Relaxed structures: HfC

Hydrostatic pressure was applied to HfC. The atoms and the lattice relaxed at each pressure.

HfC (Fm-3m), at 4 GPa, relaxed in PBE (CP2K):
{"group": "Fm-3m", "cell": {"a": 4.614}, "sites": [["C", "4b", 0, 0, 0.5], ["Hf", "4a", 0, 0, 0]]}

HfC (Fm-3m), at 8 GPa, relaxed in PBE (CP2K):
{"group": "Fm-3m", "cell": {"a": 4.59}, "sites": [["C", "4b", 0, 0, 0.5], ["Hf", "4a", 0, 0, 0]]}

HfC (Fm-3m), at 16 GPa, relaxed in LDA (GPAW):
{"group": "Fm-3m", "cell": {"a": 4.496}, "sites": [["C", "4b", 0, 0, 0.5], ["Hf", "4a", 0, 0, 0]]}

HfC (Fm-3m), at 16 GPa, relaxed in PBE (CP2K):
{"group": "Fm-3m", "cell": {"a": 4.547}, "sites": [["C", "4b", 0, 0, 0.5], ["Hf", "4a", 0, 0, 0]]}
